Crystal record: Ta3Nb3As5P (Cm)

Ta3Nb3As5P was modelled from TaNbP2 (Cm; itself made from NbP by substitution) by replacing 83.3% of the P by As in an ordered pattern.

How was it computed?
VASP relaxed the cell in r2SCAN, with PBE PAW potentials (P, As, Nb_sv, Ta_pv), a 450 eV cutoff, Gaussian smearing of 0.02 eV. A copy was also relaxed with PBEsol (VASP) and the machine-learned potential PET-OMat-S.

Computing times, on virtual CPUs of a shared Intel Xeon server
Method | k-points | One run
r2SCAN (VASP) | 7×7×3 | not given
r2SCAN (GPAW) | 7×7×3 | 3.7 min on 8 CPUs
PBEsol (VASP) | 7×7×3 | not given
LAK (VASP) | 7×7×3 | not given
r2SCANh (VASP) | 4×4×2 | not given
PET-OMat-S | n/a | under 1 s on 1 CPU
One run is the wall time to compute the 12-atom cell from scratch, at fixed geometry with those k-points, plus any analysis of its bands, orbitals and charges, which differs between methods.

The formation energy's elemental references include orthorhombic P.

What does the calculation predict?
Property | Method and value
Formation energy (eV/atom) | r2SCAN gives −0.766, PBEsol gives −0.734, PET-OMat-S gives −0.648
Volume per atom (Å³) | r2SCAN gives 17.21, PBEsol gives 16.85, PET-OMat-S gives 17.46
Bulk modulus (GPa) | PET-OMat-S gives 173

It has no band gap in r2SCAN.

What is known of its stability?
At 0 K, PET-OMat-S finds no imaginary vibration in a supercell of 48 atoms. Its r2SCAN energy of mixing from TaNbP2 and TaNbAs2 in the Cm structure is +5 meV/atom.

Where are the atoms?
data_Ta3Nb3As5P
_symmetry_space_group_name_H-M 'Cm'
_symmetry_Int_Tables_number 8
_cell_length_a 12.2
_cell_length_b 3.419
_cell_length_c 10.323
_cell_angle_alpha 90
_cell_angle_beta 106.41
_cell_angle_gamma 90
loop_
_atom_site_label
_atom_site_fract_x
_atom_site_fract_y
_atom_site_fract_z
As1 0.915 0 0.9705
As2 0.1681 0 0.8877
As3 0.9199 0 0.6386
P1 0.1689 0 0.5561
As4 0.9169 0 0.308
As5 0.1657 0 0.2238
Nb1 0.5001 0 0.8338
Nb2 0.5064 0 0.5021
Nb3 0.7477 0 0.4217
Ta1 0.7483 0 0.7424
Ta2 0.4975 0 0.1657
Ta3 0.7498 0 0.0843